Computed properties of ZrTeH2 (R-3m)

This crystal was derived from HfSeH2 (R-3m) by replacing Se by Te, then replacing Hf by Zr.

How was it computed?
Structure relaxed by r2SCAN+rVV10 in our DFT code. Also run on that structure: the hybrid HSE06 (our DFT code) and Hartree-Fock+SOC (our DFT code). Relaxed separately: rVV10 (our DFT code).

Computing times, on virtual CPUs of a shared AMD EPYC server
Method | k-points | One run
r2SCAN+rVV10 (our DFT code) | 12×12×12 | 73 s on 1 CPU
rVV10 (our DFT code) | 12×12×12 | 44 s on 1 CPU
TM (VASP) | 12×12×12 | not given
rSCAN (VASP) | 12×12×12 | not given
HSE06 (our DFT code) | 7×7×7 | 35 s on 4 CPUs
Hartree-Fock+SOC (our DFT code) | 7×7×7 | 4.8 min on 12 CPUs
One run is the wall time to compute the 8-atom cell from scratch, at fixed geometry with those k-points, plus any analysis of its bands, orbitals and charges, which differs between methods.

Hartree-Fock is exact exchange with no correlation, and so no screening. Hartree-Fock typically makes a semiconductor's gap 5.9 eV too wide.

Where are the atoms?
The crystal is trigonal (R-3m). Its primitive cell in extended XYZ format, in Å:
8
Lattice="1.8024 -3.1219 0 1.8024 3.1219 0 -1.8024 1.0406 10.6142" pbc="T T T"
H 0 0 5.901
H 1.802 1.041 4.713
H 1.802 -1.041 3.971
H 0 2.081 6.643
Te 0 0 8.821
Te 1.802 1.041 1.793
Zr 0 0 3.793
Zr 1.802 1.041 6.821

What is known of its stability?
At 0 K, r2SCAN+rVV10 finds no imaginary vibration at the zone centre.

What does the calculation predict?
Property | Method and value
Band gap (eV) | r2SCAN+rVV10 gives 0.17, HSE06 gives 0.42, rVV10 gives 0.02, Hartree-Fock+SOC gives 5.36
Formation energy (eV/atom) | r2SCAN+rVV10 gives −0.707, rVV10 gives −0.582
Volume per atom (Å³) | r2SCAN+rVV10 gives 14.93, rVV10 gives 15.29
Bulk modulus (GPa) | rVV10 gives 50
Shear modulus (GPa) | rVV10 gives 26
Highest TO phonon at Γ (cm⁻¹) | r2SCAN+rVV10 gives 1221, rVV10 gives 1176